Computed properties of CsInRuH6 (P312)

This crystal was built from KInRuH6 (P312) by replacing K by Cs.

How was it computed?
We optimised the atoms and lattice with plane-wave PBEsol in our DFT code, keeping the symmetry. For comparison we relaxed it with the hybrid HSE06 (our DFT code), the machine-learned potential MACE-MPA-0 and r2SCAN (our DFT code).

Computing times, on virtual CPUs of a shared AMD EPYC server
Method | k-points | One run
PBEsol (our DFT code) | 7×7×5 | 25 s on 1 CPU
r2SCAN (our DFT code) | 7×7×5 | 16 s on 1 CPU
mTASK (VASP) | 7×7×5 | not given
HSE06 (our DFT code) | 7×7×5 | 67 s on 2 CPUs
RPA@r2SCAN (VASP) | n/a | not given
MACE-MPA-0 | n/a | under 1 s on 1 CPU
One run is the wall time to compute the 9-atom cell from scratch, at fixed geometry with those k-points, plus any analysis of its bands, orbitals and charges, which differs between methods. The RPA's time for a cell covers about twenty starts of its program, on the primitive cell and several k-meshes, which count as one run.

Where are the atoms?
The crystal is trigonal (P312). Its primitive cell in POSCAR format:
CsInRuH6
1.0
4.7078 0 0
-2.3539 4.0771 0
0 0 6.6726
H Cs Ru In
6 1 1 1
Direct
0.0957 0.3721 0.3379
0.6279 0.7236 0.3379
0.2764 0.9043 0.3379
0.6279 0.9043 0.6621
0.2764 0.3721 0.6621
0.0957 0.7236 0.6621
0 0 0
0.3333 0.6667 0.5
0.6667 0.3333 0.5

Cs has 6 H at 2.75 Å.

What does the calculation predict?
Property | PBEsol | HSE06 | MACE-MPA-0 | r2SCAN
Band gap (eV) | 2.16 | 3.34 | n/a | 2.46
Formation energy (eV/atom) | −0.176 | −0.207 | −0.183 | −0.188
Volume per atom (Å³) | 14.23 | 14.50 | 14.32 | 14.56
Bulk modulus (GPa) | n/a | 40 | n/a | 40
Harmonic-mean electron mass (m_e) | 1.154 | 1.329 | n/a | 1.187
Shear modulus (GPa) | n/a | 13 | n/a | 9
Highest TO phonon at Γ (cm⁻¹) | 1956 | 1934 | 1930 | 1939

In PBEsol the gap is indirect; the valence edge is mainly H s; the conduction edge is mainly In p and Ru d. Local-orbital LDA in the program SIESTA disagrees on the formation energy, giving −0.342 eV/atom.

What is known of its stability?
At 0 K, PBEsol finds almost no stiffness against one strain, though r2SCAN finds no imaginary vibration at the zone centre. The RPA's numerical error is about 5 meV per atom in a crystal with a clear gap and 15 in one without, or at times three times that, so it doesn't resolve smaller differences. In RPA@r2SCAN (VASP), at the PBEsol geometry and so with some strain energy, this crystal's formation energy from the elements is −0.089 eV/atom.